Relaxed structures: Ga3AlSb2As2

The amount of Ge in Ga3AlSb2As2 was varied, by putting it in place of one As atom (next to 1 Al and 3 Ga) in cells of 32 and 16 atoms. In each cell the atoms and the lattice relaxed.

Ga3AlSb2As2 (Pmm2), relaxed in LDA (CP2K):
{"group": "Pmm2", "cell": {"a": 4.146, "b": 8.29, "c": 11.639}, "sites": [["Al", "1a", 0, 0, 0.5001], ["Al", "1b", 0, 0.5, 0.0005], ["As", "1c", 0.5, 0, 0.6146], ["As", "1d", 0.5, 0.5, 0.6162], ["As", "2g", 0, 0.2497, 0.3846], ["Ga", "1a", 0, 0, 0.9996], ["Ga", "1b", 0, 0.5, 0.5], ["Ga", "2h", 0.5, 0.249, 0.7322], ["Ga", "2h", 0.5, 0.2495, 0.2678], ["Sb", "1c", 0.5, 0, 0.1334], ["Sb", "1d", 0.5, 0.5, 0.1349], ["Sb", "2g", 0, 0.2497, 0.8658]]}

Ge substituting for As (next to 1 Al and 3 Ga) in Ga3AlSb2As2 (Pmm2), 12.5% Ge, relaxed in r2SCAN (VASP):
32
Lattice="8.3712 0 0 0 -8.311 -0.0022 -4.1856 -0.0031 -11.892" pbc="T T T"
Al 4.186 -4.155 -11.852
Ga 4.186 -0.009 -11.865
Sb -2.072 -4.148 -10.291
Sb 2.072 -4.148 -10.291
Sb -2.071 -0.024 -10.312
Sb 2.071 -0.024 -10.312
Ga -2.1 -6.242 -8.69
Ga 2.1 -6.242 -8.69
Ga -2.134 -2.084 -8.639
Ga 2.134 -2.084 -8.639
As 0 -6.242 -7.321
As 4.186 -6.235 -7.314
As 0 -2.078 -7.342
Ge 4.186 -2.057 -7.316
Ga 4.186 -4.107 -5.976
Ga 0 -4.147 -5.949
Al 0 -0.014 -5.949
Al 4.186 -0.007 -5.934
As 2.083 -8.301 -4.583
As 6.289 -8.301 -4.583
As 2.091 -4.169 -4.577
As 6.281 -4.169 -4.577
Ga 2.067 -6.238 -3.195
Ga 6.304 -6.238 -3.195
Ga 2.085 -2.077 -3.213
Ga 6.286 -2.077 -3.213
Sb 0 -6.237 -1.575
Sb 4.186 -6.236 -1.643
Sb 0 -2.076 -1.598
Sb 4.186 -2.076 -1.621
Ga 4.186 -8.299 -0.035
Al 4.186 -4.17 -0.015

Ge substituting for As (next to 1 Al and 3 Ga) in Ga3AlSb2As2 (Pmm2), 12.5% Ge, relaxed in PBEsol (VASP):
32
Lattice="8.3414 0 0 0 -8.307 -0.003 -4.1707 -0.0042 -11.8565" pbc="T T T"
Al 4.171 -4.152 -11.818
Ga 4.171 -0.012 -11.832
Sb -2.064 -4.147 -10.252
Sb 2.064 -4.147 -10.252
Sb -2.063 -0.027 -10.276
Sb 2.063 -0.027 -10.276
Ga -2.093 -6.243 -8.668
Ga 2.093 -6.243 -8.668
Ga -2.126 -2.084 -8.619
Ga 2.126 -2.084 -8.619
As 0 -6.232 -7.303
As 4.171 -6.23 -7.291
As 0 -2.08 -7.327
Ge 4.171 -2.062 -7.29
Ga 4.171 -4.111 -5.963
Ga 0 -4.142 -5.932
Al 0 -0.014 -5.936
Al 4.171 -0.009 -5.923
As 2.076 -8.295 -4.565
As 6.265 -8.295 -4.565
As 2.085 -4.169 -4.563
As 6.256 -4.169 -4.563
Ga 2.055 -6.235 -3.186
Ga 6.287 -6.235 -3.186
Ga 2.078 -2.077 -3.207
Ga 6.264 -2.077 -3.207
Sb 0 -6.236 -1.563
Sb 4.171 -6.234 -1.64
Sb 0 -2.073 -1.592
Sb 4.171 -2.072 -1.613
Ga 4.171 -8.291 -0.037
Al 4.171 -4.168 -0.017

Ge substituting for As (next to 1 Al and 3 Ga) in Ga3AlSb2As2 (Pmm2), 12.5% Ge, relaxed in LDA (CP2K):
32
Lattice="8.2744 0 0 0 -8.2343 -0.0029 -4.1372 -0.004 -11.7433" pbc="T T T"
Al 4.137 -4.118 -11.707
Ga 4.137 -0.013 -11.718
Sb -2.049 -4.112 -10.165
Sb 2.049 -4.112 -10.165
Sb -2.047 -0.028 -10.18
Sb 2.047 -0.028 -10.18
Ga -2.076 -6.188 -8.593
Ga 2.076 -6.188 -8.593
Ga -2.113 -2.07 -8.543
Ga 2.113 -2.07 -8.543
As 0 -2.058 -7.261
As 0 -6.179 -7.234
As 4.137 -6.178 -7.224
Ge 4.137 -2.043 -7.225
Ga 0 -4.103 -5.876
Ga 4.137 -4.072 -5.908
Al 0 -0.013 -5.878
Al 4.137 -0.013 -5.867
As 2.06 -8.224 -4.522
As 6.214 -8.224 -4.522
As 2.07 -4.13 -4.518
As 6.205 -4.13 -4.518
Ga 2.062 -2.058 -3.164
Ga 6.212 -2.058 -3.164
Ga 2.04 -6.18 -3.147
Ga 6.234 -6.18 -3.147
Sb 4.137 -6.172 -1.617
Sb 0 -2.058 -1.571
Sb 4.137 -2.053 -1.59
Sb 0 -6.18 -1.546
Ga 4.137 -8.214 -0.035
Al 4.137 -4.128 -0.014

Ge substituting for As (next to 1 Al and 3 Ga) in Ga3AlSb2As2 (Pmm2), 25% Ge, relaxed in r2SCAN (VASP):
16
Lattice="4.171 0 0 0 8.3537 0.0058 0 0.0081 11.883" pbc="T T T"
Al 0 4.163 0.003
Sb 2.085 4.175 1.615
Sb 2.085 8.329 1.605
Ga 2.085 2.077 3.218
Ga 2.085 6.25 3.238
As 0 2.094 4.595
Ge 0 6.287 4.569
Ga 0 4.226 5.908
Al 0 8.355 5.947
As 2.085 0.017 7.315
As 2.085 4.17 7.312
Ga 2.085 2.093 8.678
Ga 2.085 6.27 8.672
Sb 0 2.092 10.272
Sb 0 6.277 10.291
Ga 0 0.019 11.872

Ge substituting for As (next to 1 Al and 3 Ga) in Ga3AlSb2As2 (Pmm2), 25% Ge, relaxed in PBEsol (VASP):
16
Lattice="4.1614 0 0 0 8.3278 0.0057 0 0.0079 11.8668" pbc="T T T"
Al 0 4.152 0.004
Sb 2.081 4.164 1.617
Sb 2.081 8.299 1.602
Ga 2.081 2.068 3.214
Ga 2.081 6.231 3.24
As 0 2.092 4.587
Ge 0 6.264 4.555
Ga 0 4.216 5.903
Al 0 8.325 5.936
As 2.081 0.018 7.307
As 2.081 4.155 7.3
Ga 2.081 2.087 8.67
Ga 2.081 6.249 8.658
Sb 0 2.085 10.256
Sb 0 6.261 10.273
Ga 0 0.02 11.857

Ge substituting for As (next to 1 Al and 3 Ga) in Ga3AlSb2As2 (Pmm2), 25% Ge, relaxed in LDA (CP2K):
16
Lattice="4.126 0 0 0 8.2602 0.0053 0 0.0074 11.7441" pbc="T T T"
Al 0 4.12 0.005
Sb 2.063 4.132 1.592
Sb 2.063 8.23 1.585
Ga 2.063 2.053 3.169
Ga 2.063 6.179 3.203
As 0 2.073 4.536
Ge 0 6.214 4.508
Ga 0 4.183 5.838
Al 0 8.256 5.872
As 2.063 0.017 7.23
As 2.063 4.121 7.226
Ga 2.063 2.068 8.59
Ga 2.063 6.198 8.576
Sb 0 2.072 10.158
Sb 0 6.206 10.172
Ga 0 0.019 11.733
